Relaxed structures: LaTiNO2

Biaxial strain was applied to LaTiNO2 in the (001) plane. Positive strain is tensile. Indices refer to the conventional cell of the ordered crystal (I212121). The atoms and the rest of the lattice relaxed, so that the only stress is the imposed one.

LaTiNO2 (I212121), relaxed in r2SCAN (VASP):
{"group": "I2_12_12_1", "cell": {"a": 5.615, "b": 5.631, "c": 7.784}, "sites": [["La", "4b", 0.25, 0.4925, 0.5], ["N", "4c", 0, 0.25, 0.7142], ["O", "4b", 0.25, 0.0741, 0], ["O", "4c", 0, 0.25, 0.2945], ["Ti", "4a", 0.2305, 0, 0.75]]}

LaTiNO2 (I212121), +1% biaxial strain in the (001) plane, relaxed in r2SCAN (VASP):
{"group": "I2_12_12_1", "cell": {"a": 5.671, "b": 5.688, "c": 7.732}, "sites": [["La", "4b", 0.25, 0.4925, 0.5], ["N", "4c", 0, 0.25, 0.7143], ["O", "4b", 0.25, 0.0752, 0], ["O", "4c", 0, 0.25, 0.2952], ["Ti", "4a", 0.2292, 0, 0.75]]}

LaTiNO2 (I212121), +1% biaxial strain in the (001) plane, relaxed in PBEsol (VASP):
{"group": "I2_12_12_1", "cell": {"a": 5.632, "b": 5.659, "c": 7.673}, "sites": [["La", "4b", 0.25, 0.492, 0.5], ["N", "4c", 0, 0.25, 0.7135], ["O", "4b", 0.25, 0.0777, 0], ["O", "4c", 0, 0.25, 0.2977], ["Ti", "4a", 0.2297, 0, 0.75]]}

LaTiNO2 (I212121), +2% biaxial strain in the (001) plane, relaxed in r2SCAN (VASP):
{"group": "I2_12_12_1", "cell": {"a": 5.728, "b": 5.744, "c": 7.684}, "sites": [["La", "4b", 0.25, 0.4922, 0.5], ["N", "4c", 0, 0.25, 0.7144], ["O", "4b", 0.25, 0.0761, 0], ["O", "4c", 0, 0.25, 0.296], ["Ti", "4a", 0.2278, 0, 0.75]]}

LaTiNO2 (I212121), +2% biaxial strain in the (001) plane, relaxed in PBEsol (VASP):
{"group": "I2_12_12_1", "cell": {"a": 5.688, "b": 5.715, "c": 7.625}, "sites": [["La", "4b", 0.25, 0.4916, 0.5], ["N", "4c", 0, 0.25, 0.7135], ["O", "4b", 0.25, 0.0789, 0], ["O", "4c", 0, 0.25, 0.2985], ["Ti", "4a", 0.2282, 0, 0.75]]}

LaTiNO2 (I212121), +3% biaxial strain in the (001) plane, relaxed in r2SCAN (VASP):
{"group": "I2_12_12_1", "cell": {"a": 5.784, "b": 5.8, "c": 7.639}, "sites": [["La", "4b", 0.25, 0.4916, 0.5], ["N", "4c", 0, 0.25, 0.7144], ["O", "4b", 0.25, 0.077, 0], ["O", "4c", 0, 0.25, 0.2968], ["Ti", "4a", 0.2263, 0, 0.75]]}

LaTiNO2 (I212121), +3% biaxial strain in the (001) plane, relaxed in PBEsol (VASP):
{"group": "I2_12_12_1", "cell": {"a": 5.744, "b": 5.771, "c": 7.581}, "sites": [["La", "4b", 0.25, 0.4909, 0.5], ["N", "4c", 0, 0.25, 0.7135], ["O", "4b", 0.25, 0.0799, 0], ["O", "4c", 0, 0.25, 0.2994], ["Ti", "4a", 0.2266, 0, 0.75]]}

LaTiNO2 (I212121), +3% biaxial strain in the (001) plane, relaxed in r2SCAN+rVV10 (VASP):
{"group": "I2_12_12_1", "cell": {"a": 5.769, "b": 5.791, "c": 7.619}, "sites": [["La", "4b", 0.25, 0.4924, 0.5], ["N", "4c", 0, 0.25, 0.7144], ["O", "4b", 0.25, 0.0767, 0], ["O", "4c", 0, 0.25, 0.2958], ["Ti", "4a", 0.2268, 0, 0.75]]}

LaTiNO2 (I212121), +3% biaxial strain in the (001) plane, other dimensions held, relaxed in r2SCAN (VASP):
{"group": "I2_12_12_1", "cell": {"a": 5.784, "b": 5.8, "c": 7.784}, "sites": [["La", "4b", 0.25, 0.4901, 0.5], ["N", "4c", 0, 0.25, 0.7148], ["O", "4b", 0.25, 0.0765, 0], ["O", "4c", 0, 0.25, 0.2986], ["Ti", "4a", 0.2264, 0, 0.75]]}

LaTiNO2 (I212121), +3% biaxial strain in the (001) plane, other dimensions held, relaxed in PBEsol (VASP):
{"group": "I2_12_12_1", "cell": {"a": 5.744, "b": 5.771, "c": 7.724}, "sites": [["La", "4b", 0.25, 0.4895, 0.5], ["N", "4c", 0, 0.25, 0.714], ["O", "4b", 0.25, 0.0791, 0], ["O", "4c", 0, 0.25, 0.3013], ["Ti", "4a", 0.2267, 0, 0.75]]}
